Relaxed structures: Ag2Al2S3Te

The amount of Se in Ag2Al2S3Te was varied, by putting it in place of one S atom (site 2 of 2) in cells of 48, 32 and 16 atoms. In each cell the atoms and the lattice relaxed.

Ag2Al2S3Te (C2), relaxed in LDA (Quantum ESPRESSO):
{"group": "C2", "cell": {"a": 12.043, "b": 5.648, "c": 5.806, "beta": 116.93}, "sites": [["Ag", "4c", 0.1419, 0.9996, 0.8662], ["Al", "4c", 0.1311, 0.5444, 0.3966], ["S", "2b", 0, 0.7522, 0.5], ["S", "4c", 0.2495, 0.7865, 0.289], ["Te", "2a", 0, 0.2892, 0]]}

Ag2Al2S3Te (C2), relaxed in TPSS (VASP):
{"group": "C2", "cell": {"a": 12.039, "b": 5.817, "c": 6.07, "beta": 117.46}, "sites": [["Ag", "4c", 0.1427, 0.9974, 0.8748], ["Al", "4c", 0.1311, 0.5442, 0.3964], ["S", "2b", 0, 0.7463, 0.5], ["S", "4c", 0.2487, 0.2866, 0.6974], ["Te", "2a", 0, 0.2998, 0]]}

Se substituting for S (site 2 of 2) in Ag2Al2S3Te (C2), 5.56% Se, relaxed in HSE06 (our DFT code):
48
Lattice="-3.29 -8.7615 -5.3577 -3.2921 8.7622 -5.3571 5.5188 -0.0011 -10.736" pbc="T T T"
S 0.051 -4.166 -17.712
S 0.024 1.662 -17.716
Ag -1.789 -0.009 -16.791
Te 2.221 -6.989 -16.095
Te 2.203 -1.139 -16.105
Te 2.221 4.689 -16.097
Ag 0.187 -2.917 -15.38
Ag 0.199 2.902 -15.398
S -1.635 -1.25 -14.469
Al 2.721 -5.599 -13.959
Al 2.723 0.241 -13.968
Al 2.751 6.084 -13.971
S 0.852 -4.434 -13.406
S 0.85 1.398 -13.411
S 0.876 7.233 -13.416
Al -1.028 -5.588 -12.862
Al -1.035 0.252 -12.871
Al -0.977 6.047 -12.86
S 3.328 -1.249 -12.356
S -2.725 1.671 -12.352
S -2.717 -4.172 -12.338
Ag 1.504 -2.904 -11.424
Ag -4.546 0.02 -11.414
Ag 1.532 2.922 -11.448
Te -0.511 -6.982 -10.734
Te -0.536 -1.136 -10.741
Te -0.503 4.667 -10.712
Ag -2.552 -2.912 -10.019
Ag 3.482 -0.003 -10.022
Ag -2.584 2.95 -10.049
S 1.683 -4.185 -9.121
S -4.374 -1.248 -9.105
S 1.67 1.685 -9.119
Al -0.017 -5.594 -8.604
Al -0.06 0.303 -8.63
Al -0.026 6.083 -8.589
S -1.912 -4.461 -8.063
S -1.938 1.438 -8.063
S -1.9 7.227 -8.015
Al -3.793 -5.598 -7.496
Al -3.795 0.258 -7.502
Al -3.793 6.091 -7.485
Se 0.525 -1.254 -6.905
Ag -1.263 2.939 -6.079
Ag -1.352 -3.001 -6.038
Ag 0.751 0.083 -4.543
S -1.106 -4.176 -3.726
S -1.122 1.684 -3.747

Se substituting for S (site 2 of 2) in Ag2Al2S3Te (C2), 5.56% Se, relaxed in PBEsol (our DFT code):
48
Lattice="-3.342 -8.5943 -5.2751 -3.3571 8.6039 -5.2814 5.4282 -0.001 -10.4611" pbc="T T T"
S -0.14 -4.075 -17.283
S -0.167 1.634 -17.294
Ag -1.923 -0.007 -16.473
Te 2.081 -6.917 -15.737
Te 2.066 -1.178 -15.746
Te 2.07 4.543 -15.737
Ag 0.02 2.849 -15.067
Ag 0.016 -2.856 -15.044
S -1.753 -1.221 -14.243
Al 2.589 0.246 -13.655
Al 2.613 5.983 -13.659
Al 2.589 -5.487 -13.64
S 0.727 -4.292 -13.117
S 0.722 1.431 -13.127
S 0.743 7.161 -13.138
Al -1.146 -5.475 -12.603
Al -1.155 0.257 -12.61
Al -1.102 5.95 -12.609
S -2.864 -4.09 -12.058
S -2.874 1.649 -12.074
S 3.195 -1.221 -12.012
Ag 1.429 -2.849 -11.181
Ag -4.632 0.028 -11.227
Ag 1.45 2.872 -11.209
Te -0.606 -6.913 -10.519
Te -0.636 -1.173 -10.522
Te -0.614 4.528 -10.506
Ag -2.717 2.901 -9.863
Ag -2.683 -2.855 -9.834
Ag 3.367 -0.004 -9.774
S 1.627 -4.104 -8.974
S -4.443 -1.22 -9.013
S 1.612 1.651 -8.976
Al -0.147 0.306 -8.458
Al -0.102 -5.479 -8.432
Al -0.121 5.979 -8.421
S -1.996 -4.322 -7.926
S -2.02 1.472 -7.92
S -1.987 7.152 -7.863
Al -3.868 -5.48 -7.365
Al -3.865 0.261 -7.376
Al -3.873 5.989 -7.357
Se 0.438 -1.227 -6.703
Ag -1.299 2.883 -5.979
Ag -1.389 -2.97 -5.936
Ag 0.684 0.094 -4.411
S -1.117 -4.101 -3.703
S -1.145 1.665 -3.736

Se substituting for S (site 2 of 2) in Ag2Al2S3Te (C2), 5.56% Se, relaxed in r2SCAN (our DFT code):
48
Lattice="-3.2686 -8.7165 -5.3409 -3.2816 8.7241 -5.3449 5.5187 -0.0017 -10.7232" pbc="T T T"
S 0.072 -4.137 -17.672
S 0.043 1.662 -17.679
Ag -1.732 -0.014 -16.749
Te 2.242 -6.972 -16.066
Te 2.224 -1.151 -16.076
Te 2.235 4.65 -16.066
Ag 0.184 -2.906 -15.358
Ag 0.191 2.884 -15.377
S -1.606 -1.238 -14.445
Al 2.728 0.246 -13.95
Al 2.753 6.063 -13.952
Al 2.73 -5.565 -13.938
S 0.87 -4.389 -13.381
S 0.863 1.414 -13.387
S 0.884 7.221 -13.394
Al -1 -5.554 -12.831
Al -1.011 0.257 -12.838
Al -0.96 6.028 -12.83
S -2.695 -4.146 -12.306
S 3.333 -1.237 -12.333
S -2.707 1.672 -12.324
Ag 1.543 -2.894 -11.395
Ag -4.491 0.021 -11.378
Ag 1.568 2.902 -11.421
Te -0.483 -6.965 -10.714
Te -0.516 -1.146 -10.715
Te -0.49 4.63 -10.696
Ag -2.558 -2.901 -10.007
Ag 3.461 -0.012 -10.016
Ag -2.595 2.936 -10.041
S 1.7 -4.158 -9.111
S -4.344 -1.235 -9.088
S 1.683 1.677 -9.111
Al -0.006 -5.559 -8.593
Al -0.053 0.306 -8.615
Al -0.024 6.058 -8.58
S -1.897 -4.419 -8.052
S -1.924 1.455 -8.049
S -1.888 7.214 -7.997
Al -3.768 -5.563 -7.469
Al -3.77 0.264 -7.476
Al -3.773 6.07 -7.459
Se 0.527 -1.243 -6.884
Ag -1.229 2.919 -6.06
Ag -1.321 -3.007 -6.02
Ag 0.74 0.087 -4.53
S -1.089 -4.153 -3.72
S -1.114 1.684 -3.747

Se substituting for S (site 2 of 2) in Ag2Al2S3Te (C2), 8.33% Se, relaxed in HSE06 (our DFT code):
32
Lattice="-2.7707 5.8481 5.3663 -2.7533 -5.8461 5.3732 12.1138 -0.0186 -0.0205" pbc="T T T"
Ag 10.075 -0.017 0.699
S 2.227 -1.256 1.624
S 8.258 1.664 1.606
Al 6.521 0.292 2.092
S -1.355 -1.54 2.675
S 4.65 1.442 2.657
Al 8.904 -2.737 3.221
Al 2.796 0.259 3.222
Al 8.848 3.164 3.214
S 1.096 1.668 3.738
Se 7.115 -1.267 3.814
Ag -0.726 -0.006 4.643
Ag 5.234 -3.01 4.673
Ag 5.318 2.941 4.655
Te 3.277 -1.146 5.349
Te 3.279 4.707 5.344
Te -2.732 -4.11 5.381
Te -2.735 1.785 5.358
Ag 1.237 -2.908 6.037
Ag 1.271 2.918 6.056
Ag 7.356 0.065 6.169
S -0.582 -1.256 6.97
S 5.481 1.659 6.964
Al -2.257 -2.687 7.502
Al 3.795 0.23 7.486
Al -2.237 3.173 7.491
S 1.904 1.376 8.019
S -4.125 -1.533 8.074
Al 0.023 0.236 8.574
S 4.4 -1.261 9.098
S -1.658 1.667 9.094
Ag -3.455 -0.009 10.045

Se substituting for S (site 2 of 2) in Ag2Al2S3Te (C2), 8.33% Se, relaxed in PBEsol (our DFT code):
32
Lattice="-2.7239 5.7436 5.2324 -2.7091 -5.7416 5.2378 12.1354 -0.0154 0.0941" pbc="T T T"
Ag 10.071 -0.016 0.784
S 2.272 -1.233 1.557
S 8.313 1.628 1.602
Al 6.548 0.291 2.111
S -1.332 -1.456 2.601
S 4.685 1.476 2.645
Al 8.952 -2.671 3.241
Al 2.841 0.26 3.186
Al 8.898 3.111 3.241
S 1.113 1.635 3.725
Se 7.139 -1.239 3.866
Ag -0.65 -0.011 4.528
Ag 5.306 -2.981 4.612
Ag 5.4 2.892 4.596
Te -2.692 -4.095 5.241
Te -2.686 1.688 5.228
Te 3.34 -1.187 5.271
Te 3.338 4.565 5.269
Ag 1.266 -2.85 5.936
Ag 1.299 2.867 5.948
Ag 7.403 0.077 6.154
S -0.502 -1.231 6.767
S 5.572 1.646 6.819
Al -2.197 -2.637 7.321
Al -2.174 3.123 7.314
Al 3.87 0.233 7.365
S -4.056 -1.457 7.885
S 1.979 1.4 7.862
Al 0.106 0.235 8.404
S 4.472 -1.235 9.009
S -1.597 1.641 8.952
Ag -3.336 -0.003 9.802

Se substituting for S (site 2 of 2) in Ag2Al2S3Te (C2), 8.33% Se, relaxed in r2SCAN (our DFT code):
32
Lattice="-2.7732 5.8249 5.3643 -2.7573 -5.8224 5.3699 12.0802 -0.017 -0.0452" pbc="T T T"
Ag 10.018 -0.024 0.667
S 2.223 -1.247 1.614
S 8.236 1.659 1.584
Al 6.494 0.294 2.073
S 4.633 1.457 2.643
S -1.358 -1.515 2.673
Al 8.875 -2.718 3.205
Al 2.789 0.262 3.217
Al 8.822 3.156 3.197
S 1.082 1.663 3.734
Se 7.082 -1.257 3.803
Ag -0.705 -0.015 4.645
Ag 5.32 2.926 4.644
Ag 5.225 -3.017 4.657
Te 3.258 -1.159 5.334
Te 3.261 4.673 5.331
Te -2.737 -4.113 5.375
Te -2.733 1.763 5.357
Ag 1.193 -2.901 6.014
Ag 1.228 2.904 6.032
Ag 7.309 0.072 6.151
S 5.452 1.663 6.937
S -0.593 -1.249 6.956
Al -2.271 -2.676 7.486
Al 3.765 0.234 7.459
Al -2.25 3.167 7.48
S 1.88 1.386 7.995
S -4.128 -1.51 8.073
Al 0.009 0.237 8.566
S 4.366 -1.251 9.078
S -1.676 1.664 9.088
Ag -3.437 -0.013 10.044

Se substituting for S (site 2 of 2) in Ag2Al2S3Te (C2), 16.7% Se, relaxed in HSE06 (our DFT code):
16
Lattice="-6.0697 -2.9199 0.0117 -3.3163 2.9536 -5.3645 2.7875 -5.8788 -5.3643" pbc="T T T"
S -1.913 -4.434 -8.043
Al -3.797 -5.592 -7.502
S -5.485 -4.163 -6.988
Ag -1.241 -2.904 -6.077
Ag -7.448 -0.05 -6.054
Te -3.282 -6.997 -5.377
Te -3.284 -1.158 -5.361
Ag 0.769 -5.785 -4.569
Ag -5.327 -2.904 -4.632
S -1.097 -4.189 -3.761
S -7.171 -1.226 -3.744
Al -2.827 0.304 -3.264
Al -2.771 -5.626 -3.239
S -4.667 -4.485 -2.702
Al -0.454 -2.737 -2.141
Se -2.238 -1.261 -1.545

Se substituting for S (site 2 of 2) in Ag2Al2S3Te (C2), 16.7% Se, relaxed in PBEsol (our DFT code):
16
Lattice="-6.083 -2.8696 -0.05 -3.3744 2.8953 -5.2939 2.7367 -5.7724 -5.2375" pbc="T T T"
Ag -2.675 -2.76 -9.74
S -2 -4.305 -7.904
Al -3.875 -5.493 -7.393
S -5.59 -4.093 -6.856
Ag -1.271 -2.856 -5.984
Ag -7.489 -0.101 -6.029
Te -3.326 -6.942 -5.314
Te -3.343 -1.197 -5.293
Ag -5.424 -2.849 -4.612
S -1.127 -4.099 -3.754
S -7.198 -1.217 -3.789
Al -2.816 -5.522 -3.213
Al -2.871 0.296 -3.228
S -4.712 -4.355 -2.724
Al -0.477 -2.673 -2.103
Se -2.286 -1.237 -1.472

Se substituting for S (site 2 of 2) in Ag2Al2S3Te (C2), 16.7% Se, relaxed in r2SCAN (our DFT code):
16
Lattice="-6.0552 -2.9095 0.0134 -3.3035 2.9361 -5.3579 2.7799 -5.8528 -5.3645" pbc="T T T"
S -1.907 -4.395 -8.041
Al -3.779 -5.564 -7.494
S -5.479 -4.149 -6.979
Ag -1.206 -2.914 -6.056
Ag -7.405 -0.095 -6.035
Te -3.261 -6.981 -5.377
Te -3.267 -1.17 -5.355
Ag -5.342 -2.899 -4.659
Ag 0.752 -5.747 -4.579
S -1.093 -4.165 -3.756
S -7.143 -1.227 -3.733
Al -2.823 0.302 -3.259
Al -2.773 -5.597 -3.241
S -4.663 -4.447 -2.712
Al -0.451 -2.716 -2.133
Se -2.245 -1.257 -1.533

Se substituting for S (site 2 of 2) in Ag2Al2S3Te (C2), 16.7% Se, relaxed in LDA (Quantum ESPRESSO):
16
Lattice="-6.0523 -2.8364 -0.0692 -3.3732 2.8591 -5.2348 2.7046 -5.7028 -5.1605" pbc="T T T"
Ag -2.708 -2.733 -9.617
S -2.016 -4.24 -7.803
Al -3.877 -5.424 -7.306
S -5.592 -4.045 -6.771
Ag -7.45 -0.114 -5.98
Ag -1.269 -2.827 -5.911
Te -3.323 -6.877 -5.255
Te -3.343 -1.196 -5.234
Ag -5.429 -2.819 -4.572
S -7.167 -1.205 -3.772
S -1.13 -4.047 -3.719
Al -2.815 -5.452 -3.182
Al -2.869 0.297 -3.195
S -4.698 -4.29 -2.71
Al -0.479 -2.635 -2.076
Se -2.286 -1.222 -1.448

Se substituting for S (site 2 of 2) in Ag2Al2S3Te (C2), 16.7% Se, relaxed in TPSS (VASP):
16
Lattice="-6.0625 -2.9224 0.0209 -3.2989 2.9448 -5.3834 2.7896 -5.8785 -5.4031" pbc="T T T"
S -1.901 -4.409 -8.092
Al -3.773 -5.588 -7.533
S -5.477 -4.168 -7.014
Ag -1.186 -2.942 -6.088
Ag -7.401 -0.122 -6.061
Te -3.247 -7.019 -5.41
Te -3.252 -1.184 -5.38
Ag -5.35 -2.905 -4.694
Ag 0.753 -5.76 -4.621
S -1.094 -4.178 -3.77
S -7.147 -1.233 -3.739
Al -2.774 -5.623 -3.26
Al -2.824 0.303 -3.272
S -4.669 -4.465 -2.733
Al -0.449 -2.726 -2.14
Se -2.253 -1.263 -1.532
